PdWP2 (P63/mmc)

PdWP2 was derived from NiWP2 (P63/mmc) by replacing Ni by Pd.

How was it computed?
The DFT code relaxed the cell in r2SCAN, with the DFT code's soft PAW datasets, plane waves to 500 eV, Gaussian smearing of 0.1 eV. A copy was also relaxed with the hybrid HSE06 and PBEsol.

Computing times, on virtual CPUs of a shared AMD EPYC server
Method | k-points | One run
r2SCAN | 13×13×4 | 57 s on 1 CPU
PBEsol | 13×13×4 | 26 s on 1 CPU
r2SCAN+rVV10 | 13×13×4 | 29 s on 1 CPU
HSE06 | 11×11×3 | 30 s on 6 CPUs
One run is the wall time to compute the 8-atom cell from scratch, at fixed geometry with those k-points, plus any analysis of its bands, orbitals and charges, which differs between methods.

The formation energy's elemental references include orthorhombic P. The resistivity is only the part that phonons cause in a perfect, ordered crystal, by the Boltzmann equation with harmonic phonons and no thermal expansion. In tests, half of 74 compounds measured 1.1 to 2 times r2SCAN's value, or 1.2 to 2.1 times PBEsol's, in part from their defects. A quarter measured more, carbides often several times as much, and a few about a third less than was computed. Spin-orbit coupling is left out, and can matter with W: in tests with Ta, W, Re, Ir and Pt, leaving it out put the resistivity 4 to 36% low. The mean over directions is the inverse of the mean conductivity, and is near a polycrystal's value. HSE06 tends to make a metal's bands too wide and its moments too large, so a GGA is often nearer to measurement.

Where are the atoms?
The crystal is hexagonal (P63/mmc). Its primitive cell in POSCAR format:
PdWP2
1.0
3.4143 0 0
-1.7071 2.9568 0
0 0 11.979
P Pd W
4 2 2
Direct
0.3333 0.6667 0.1282
0.6667 0.3333 0.8718
0.6667 0.3333 0.6282
0.3333 0.6667 0.3718
0 0 0
0 0 0.5
0 0 0.25
0 0 0.75

What does the calculation predict?
Property | r2SCAN | HSE06 | PBEsol
Formation energy (eV/atom) | −0.414 | −0.469 | −0.459
Volume per atom (Å³) | 15.12 | 14.88 | 14.80
Resistivity from phonons at 300 K (mean over directions), in μΩ cm | 44.9 | n/a | 50.5
Bulk modulus (GPa) | n/a | 199 | 200

It has no band gap in r2SCAN. It has none in HSE06 either.

What is known of its stability?
At 0 K, r2SCAN finds no imaginary vibration in a supercell of 256 atoms.